Relaxed structures: NbSe2

Sheets with different numbers of (0001) layers were taken from layered NbSe2, stacked as in the bulk. Each sheet stands free in vacuum, and its atoms and in-plane lattice relaxed.

A sheet of NbSe2 (P63/mmc), 5 layers, relaxed in PBE+D3(BJ) (VASP):
15
Lattice="3.4222 0 0 -1.7111 2.9637 0 0 0 41.4979" pbc="T T F"
Se 1.711 0.988 6.395
Nb 0 1.976 8.092
Se 1.711 0.988 9.77
Se 0 1.976 12.738
Nb 1.711 0.988 14.423
Se 0 1.976 16.105
Se 1.711 0.988 19.065
Nb 0 1.976 20.749
Se 1.711 0.988 22.432
Se 0 1.976 25.393
Nb 1.711 0.988 27.074
Se 0 1.976 28.76
Se 1.711 0.988 31.728
Nb 0 1.976 33.406
Se 1.711 0.988 35.102
